Crystal record: Ti4BNS2 (P-3m1)

The starting structure is that of Nb2SC (P6_3/mmc), with Nb replaced by Ti and C replaced by equal parts of B and N in one ordered arrangement.

VASP relaxed the cell in PBEsol, with PBE PAW potentials (B, N, S, Ti_sv), a 520 eV cutoff, Gaussian smearing of 0.1 eV. A copy was also relaxed with the machine-learned potential PET-OMat-S.

Computing times, on virtual CPUs of a shared server
Method | k-points | One run
PBEsol (VASP) | 13×13×3 | 2.4 min on 1 CPU
r2SCAN (VASP) | 13×13×3 | 3.7 min on 2 CPUs
PET-OMat-S | n/a | under 1 s on 1 CPU
One run is the wall time to compute the 8-atom cell from scratch, at fixed geometry with those k-points, plus any analysis of its bands, orbitals and charges, which differs between methods.

The density of states is a broadened average over interpolated bands, and can be 20% or more from the value at the Fermi level itself. The orbitals' densities at the program's own Fermi level add up to more than the PBEsol density of states. Two such values in three are over 10% too low, and some by half. The formation energy's elemental references include the S8 molecule.

Property | Method and value
Formation energy (eV/atom) | PBEsol gives −1.493, PET-OMat-S gives −1.345
Volume per atom (Å³) | PBEsol gives 12.27, PET-OMat-S gives 12.74
Bulk modulus (GPa) | PET-OMat-S gives 162
Density of states at E_F (states/eV per atom) | PBEsol gives 0.20

It has no band gap in PBEsol, and the states at the Fermi level are mainly Ti d.

At 0 K, PET-OMat-S finds no imaginary vibration in a supercell of 32 atoms.

The crystal is trigonal (P-3m1). Its primitive cell in POSCAR format:
Ti4BNS2
1.0
3.1937 0 0
-1.5969 2.7659 0
0 0 11.1162
B N S Ti
1 1 2 4
Direct
0 0 0
0 0 0.5
0.3333 0.6667 0.7445
0.6667 0.3333 0.2555
0.6667 0.3333 0.8917
0.3333 0.6667 0.4062
0.3333 0.6667 0.1083
0.6667 0.3333 0.5938